Orthorhombic BaZnPbGa2 from first principles

This crystal was derived from BaZnInGa2 (Imm2) by replacing In by Pb.

Structure relaxed by r2SCAN in our DFT code. Relaxed separately: the hybrid HSE06 (our DFT code), PBEsol (our DFT code) and the machine-learned potential PET-OMAD-S.

Computing times, on virtual CPUs of a shared AMD EPYC server
Method | k-points | One run
r2SCAN (our DFT code) | 8×8×8 | 87 s on 1 CPU
r2SCAN (GPAW) | 8×8×8 | not given
PBEsol (our DFT code) | 8×8×8 | 54 s on 1 CPU
rMS-RPBEl (VASP) | 8×8×8 | not given
r2SCAN+SOC (our DFT code) | 8×8×8 | 83 s on 2 CPUs
HSE06 (our DFT code) | 7×7×7 | 68 s on 4 CPUs
HSE12s (our DFT code) | 7×7×7 | 68 s on 4 CPUs
PET-OMAD-S | n/a | under 1 s on 1 CPU
One run is the wall time to compute the 5-atom cell from scratch, at fixed geometry with those k-points, plus any analysis of its bands, orbitals and charges, which differs between methods.

HSE06 tends to make a metal's bands too wide and its moments too large, so a GGA is often nearer to measurement. The density of states is a broadened average over interpolated bands, and can be 20% or more from the value at the Fermi level itself.

The crystal is orthorhombic (Imm2). Its primitive cell in JSON:
{"lattice_angstrom": [[-4.7458, 0.0, 0.0], [0.0, 4.7693, 0.0], [2.3729, -2.3847, -5.547]], "species": ["Zn", "Ga", "Ga", "Pb", "Ba"], "fractional": [[0.6159, 0.6159, 0.2318], [0.3879, 0.3879, 0.7759], [0.7492, 0.2492, 0.4983], [0.2476, 0.7476, 0.4953], [0.9995, 0.9995, 0.9989]]}

At 0 K, PBEsol finds no imaginary vibration at the zone centre.

Property | r2SCAN | HSE06 | PBEsol | PET-OMAD-S
Formation energy (eV/atom) | −0.401 | −0.381 | −0.359 | −0.349
Volume per atom (Å³) | 25.11 | 25.32 | 24.33 | 24.35
Bulk modulus (GPa) | 46 | 44 | 48 | 45
Density of states at E_F (states/eV per atom) | 0.30 | 0.21 | 0.31 | n/a
Shear modulus (GPa) | 23 | n/a | 24 | 19
Debye temperature from elasticity (K) | 204 | n/a | 206 | 185
Highest phonon at Γ (cm⁻¹) | n/a | 199 | 197 | 196

It has no band gap in r2SCAN. It has none in HSE06 or HSE12s either.